Relaxed structures: Hf2RuCu

A uniaxial stress strained Hf2RuCu along [110]. Positive strain is tensile. The atoms and the rest of the lattice relaxed, so that the only stress is the imposed one.

Hf2RuCu (Fm-3m), relaxed in r2SCAN+SOC:
{"group": "Fm-3m", "cell": {"a": 6.461}, "sites": [["Cu", "4b", 0, 0, 0.5], ["Hf", "8c", 0.25, 0.25, 0.25], ["Ru", "4a", 0, 0, 0]]}

Hf2RuCu (Fm-3m), -1.6% uniaxial strain along [110], relaxed in r2SCAN:
{"group": "Immm", "cell": {"a": 4.498, "b": 4.57, "c": 6.543}, "sites": [["Cu", "2c", 0, 0, 0.5], ["Hf", "4j", 0, 0.5, 0.2505], ["Ru", "2a", 0, 0, 0]]}

Hf2RuCu (Fm-3m), -1.6% uniaxial strain along [110], relaxed in PBEsol:
{"group": "Immm", "cell": {"a": 4.468, "b": 4.536, "c": 6.507}, "sites": [["Cu", "2c", 0, 0, 0.5], ["Hf", "4j", 0, 0.5, 0.2505], ["Ru", "2a", 0, 0, 0]]}

Hf2RuCu (Fm-3m), -1.6% uniaxial strain along [110], relaxed in r2SCAN+SOC:
{"group": "Immm", "cell": {"a": 4.495, "b": 4.568, "c": 6.536}, "sites": [["Cu", "2c", 0, 0, 0.5], ["Hf", "4j", 0, 0.5, 0.2505], ["Ru", "2a", 0, 0, 0]]}

Hf2RuCu (Fm-3m), -1.6% uniaxial strain along [110], relaxed in HSE06:
{"group": "Immm", "cell": {"a": 4.51, "b": 4.591, "c": 6.544}, "sites": [["Cu", "2c", 0, 0, 0.5], ["Hf", "4j", 0, 0.5, 0.2508], ["Ru", "2a", 0, 0, 0]]}

Hf2RuCu (Fm-3m), -0.8% uniaxial strain along [110], relaxed in r2SCAN:
{"group": "Immm", "cell": {"a": 4.535, "b": 4.571, "c": 6.504}, "sites": [["Cu", "2c", 0, 0, 0.5], ["Hf", "4j", 0, 0.5, 0.2503], ["Ru", "2a", 0, 0, 0]]}

Hf2RuCu (Fm-3m), -0.8% uniaxial strain along [110], relaxed in PBEsol:
{"group": "Immm", "cell": {"a": 4.505, "b": 4.539, "c": 6.463}, "sites": [["Cu", "2c", 0, 0, 0.5], ["Hf", "4j", 0, 0.5, 0.2503], ["Ru", "2a", 0, 0, 0]]}

Hf2RuCu (Fm-3m), -0.8% uniaxial strain along [110], relaxed in r2SCAN+SOC:
{"group": "Immm", "cell": {"a": 4.532, "b": 4.569, "c": 6.498}, "sites": [["Cu", "2c", 0, 0, 0.5], ["Hf", "4j", 0, 0.5, 0.2503], ["Ru", "2a", 0, 0, 0]]}

Hf2RuCu (Fm-3m), -0.8% uniaxial strain along [110], relaxed in HSE06:
{"group": "Immm", "cell": {"a": 4.547, "b": 4.587, "c": 6.512}, "sites": [["Cu", "2c", 0, 0, 0.5], ["Hf", "4j", 0, 0.5, 0.2504], ["Ru", "2a", 0, 0, 0]]}

Hf2RuCu (Fm-3m), +0.8% uniaxial strain along [110], relaxed in r2SCAN:
{"group": "Immm", "cell": {"a": 4.572, "b": 4.608, "c": 6.427}, "sites": [["Cu", "2c", 0, 0, 0.5], ["Hf", "4j", 0, 0.5, 0.2503], ["Ru", "2a", 0, 0, 0]]}

Hf2RuCu (Fm-3m), +0.8% uniaxial strain along [110], relaxed in PBEsol:
{"group": "Immm", "cell": {"a": 4.543, "b": 4.577, "c": 6.381}, "sites": [["Cu", "2c", 0, 0, 0.5], ["Hf", "4j", 0, 0.5, 0.2502], ["Ru", "2a", 0, 0, 0]]}

Hf2RuCu (Fm-3m), +0.8% uniaxial strain along [110], relaxed in r2SCAN+SOC:
{"group": "Immm", "cell": {"a": 4.568, "b": 4.605, "c": 6.425}, "sites": [["Cu", "2c", 0, 0, 0.5], ["Hf", "4j", 0, 0.5, 0.2502], ["Ru", "2a", 0, 0, 0]]}

Hf2RuCu (Fm-3m), +0.8% uniaxial strain along [110], relaxed in HSE06:
{"group": "Immm", "cell": {"a": 4.58, "b": 4.62, "c": 6.452}, "sites": [["Cu", "2c", 0, 0, 0.5], ["Hf", "4j", 0, 0.5, 0.2503], ["Ru", "2a", 0, 0, 0]]}

Hf2RuCu (Fm-3m), +1.6% uniaxial strain along [110], relaxed in r2SCAN:
{"group": "Immm", "cell": {"a": 4.571, "b": 4.645, "c": 6.391}, "sites": [["Cu", "2c", 0, 0, 0.5], ["Hf", "4j", 0, 0.5, 0.2505], ["Ru", "2a", 0, 0, 0]]}

Hf2RuCu (Fm-3m), +1.6% uniaxial strain along [110], relaxed in PBEsol:
{"group": "Immm", "cell": {"a": 4.545, "b": 4.614, "c": 6.341}, "sites": [["Cu", "2c", 0, 0, 0.5], ["Hf", "4j", 0, 0.5, 0.2505], ["Ru", "2a", 0, 0, 0]]}

Hf2RuCu (Fm-3m), +1.6% uniaxial strain along [110], relaxed in r2SCAN+SOC:
{"group": "Immm", "cell": {"a": 4.567, "b": 4.642, "c": 6.391}, "sites": [["Cu", "2c", 0, 0, 0.5], ["Hf", "4j", 0, 0.5, 0.2505], ["Ru", "2a", 0, 0, 0]]}

Hf2RuCu (Fm-3m), +1.6% uniaxial strain along [110], relaxed in HSE06:
{"group": "Immm", "cell": {"a": 4.576, "b": 4.657, "c": 6.424}, "sites": [["Cu", "2c", 0, 0, 0.5], ["Hf", "4j", 0, 0.5, 0.2507], ["Ru", "2a", 0, 0, 0]]}

Hf2RuCu (Fm-3m), +1.6% uniaxial strain along [110], other dimensions held, relaxed in r2SCAN:
{"group": "Immm", "cell": {"a": 4.571, "b": 4.645, "c": 6.465}, "sites": [["Cu", "2c", 0, 0, 0.5], ["Hf", "4j", 0, 0.5, 0.2506], ["Ru", "2a", 0, 0, 0]]}

Hf2RuCu (Fm-3m), +1.6% uniaxial strain along [110], other dimensions held, relaxed in PBEsol:
{"group": "Immm", "cell": {"a": 4.541, "b": 4.614, "c": 6.422}, "sites": [["Cu", "2c", 0, 0, 0.5], ["Hf", "4j", 0, 0.5, 0.2505], ["Ru", "2a", 0, 0, 0]]}

Hf2RuCu (Fm-3m), +1.6% uniaxial strain along [110], other dimensions held, relaxed in r2SCAN+SOC:
{"group": "Immm", "cell": {"a": 4.568, "b": 4.642, "c": 6.461}, "sites": [["Cu", "2c", 0, 0, 0.5], ["Hf", "4j", 0, 0.5, 0.2505], ["Ru", "2a", 0, 0, 0]]}

Hf2RuCu (Fm-3m), +1.6% uniaxial strain along [110], other dimensions held, relaxed in HSE06:
{"group": "Immm", "cell": {"a": 4.583, "b": 4.657, "c": 6.482}, "sites": [["Cu", "2c", 0, 0, 0.5], ["Hf", "4j", 0, 0.5, 0.2507], ["Ru", "2a", 0, 0, 0]]}
